Relaxed structures: Ni4PdAl3

In Ni4PdAl3, a fraction x of the Al atoms was replaced by Ga. Every composition used one cell of 16 atoms with 6 of these sites, and the atoms and the lattice relaxed.

Ni8Pd2Al5Ga (I4/mmm), relaxed in PBEsol (VASP):
{"group": "I4/mmm", "cell": {"a": 5.405, "c": 13.034}, "sites": [["Al", "2b", 0, 0, 0.5], ["Al", "4c", 0, 0.5, 0], ["Al", "4d", 0, 0.5, 0.25], ["Ga", "2a", 0, 0, 0], ["Ni", "16m", 0.2493, 0.2493, 0.1163], ["Pd", "4e", 0, 0, 0.2513]]}

Ni4PdAlGa2 (P4/mmm), relaxed in r2SCAN (VASP):
{"group": "P4/mmm", "cell": {"a": 3.805, "c": 6.651}, "sites": [["Al", "1d", 0.5, 0.5, 0.5], ["Ga", "1b", 0, 0, 0.5], ["Ga", "1c", 0.5, 0.5, 0], ["Ni", "4i", 0, 0.5, 0.2672], ["Pd", "1a", 0, 0, 0]]}

Ni4PdAlGa2 (P4/mmm), relaxed in PBEsol (VASP):
{"group": "P4/mmm", "cell": {"a": 3.791, "c": 6.647}, "sites": [["Al", "1d", 0.5, 0.5, 0.5], ["Ga", "1b", 0, 0, 0.5], ["Ga", "1c", 0.5, 0.5, 0], ["Ni", "4i", 0, 0.5, 0.2659], ["Pd", "1a", 0, 0, 0]]}

Ni8Pd2AlGa5 (I4/mmm), relaxed in PBEsol (VASP):
{"group": "I4/mmm", "cell": {"a": 5.363, "c": 13.321}, "sites": [["Al", "2a", 0, 0, 0], ["Ga", "2b", 0, 0, 0.5], ["Ga", "4c", 0, 0.5, 0], ["Ga", "4e", 0, 0, 0.2484], ["Ni", "16m", 0.2498, 0.2498, 0.1172], ["Pd", "4d", 0, 0.5, 0.25]]}

Ni4PdGa3 (P4/mmm), relaxed in r2SCAN (VASP):
{"group": "P4/mmm", "cell": {"a": 3.805, "c": 6.693}, "sites": [["Ga", "1b", 0, 0, 0.5], ["Ga", "1c", 0.5, 0.5, 0], ["Ga", "1d", 0.5, 0.5, 0.5], ["Ni", "4i", 0, 0.5, 0.2663], ["Pd", "1a", 0, 0, 0]]}

Ni4PdGa3 (P4/mmm), relaxed in PBEsol (VASP):
{"group": "P4/mmm", "cell": {"a": 3.789, "c": 6.687}, "sites": [["Ga", "1b", 0, 0, 0.5], ["Ga", "1c", 0.5, 0.5, 0], ["Ga", "1d", 0.5, 0.5, 0.5], ["Ni", "4i", 0, 0.5, 0.2651], ["Pd", "1a", 0, 0, 0]]}
